Computed properties of La2Cu3Pd3Al (P1)

This crystal was modelled from La2Pd6Al (P-3m1) by replacing 50% of the Pd by Cu in an ordered pattern.

We optimised the atoms and lattice with plane-wave r2SCAN in VASP. We then ran MS-B86bl (VASP) on the result. For comparison we relaxed it with PBEsol (Quantum ESPRESSO) and the machine-learned potential PET-OMat-S.

Computing times, on virtual CPUs of a shared AMD EPYC server
Method | k-points | One run
r2SCAN (VASP) | 6×6×5 | not given
r2SCAN (GPAW) | 6×6×5 | 36 min on 8 CPUs
PBEsol (Quantum ESPRESSO) | 6×6×5 | not given
MS-B86bl (VASP) | 6×6×5 | not given
PET-OMat-S | n/a | under 1 s on 1 CPU
One run is the wall time to compute the 9-atom cell from scratch, at fixed geometry with those k-points, plus any analysis of its bands, orbitals and charges, which differs between methods.

MS-B86bl is a meta-GGA “made simple”, meant for molecules on metals. The density of states is a broadened average over interpolated bands, and can be 20% or more from the value at the Fermi level itself.

The crystal is triclinic (P1). Its primitive cell in extended XYZ format, in Å:
9
Lattice="5.7746 -0.0438 0.033 -2.925 4.8234 -0.1063 0.0342 -0.1075 5.9096" pbc="T T T"
Al 2.86 4.665 5.801
Pd -1.334 3.795 3.904
Pd 4.276 0.833 1.986
Pd 1.461 0.879 1.901
Cu 0.041 1.533 3.98
Cu 2.842 3.189 1.913
Cu 1.401 3.799 3.87
La -0.03 3.221 0.936
La 2.901 1.446 4.892

At 0 K, PET-OMat-S finds no imaginary vibration in a supercell of 72 atoms.

Property | r2SCAN | PBEsol | PET-OMat-S | MS-B86bl
Formation energy (eV/atom) | −0.529 | −0.491 | −0.517 | n/a
Volume per atom (Å³) | 18.20 | 17.62 | 18.48 | n/a
Bulk modulus (GPa) | n/a | n/a | 93 | n/a
Density of states within 0.4 eV of E_F (states/eV per atom) | 0.45 | 0.50 | n/a | 0.50

It has no band gap in r2SCAN.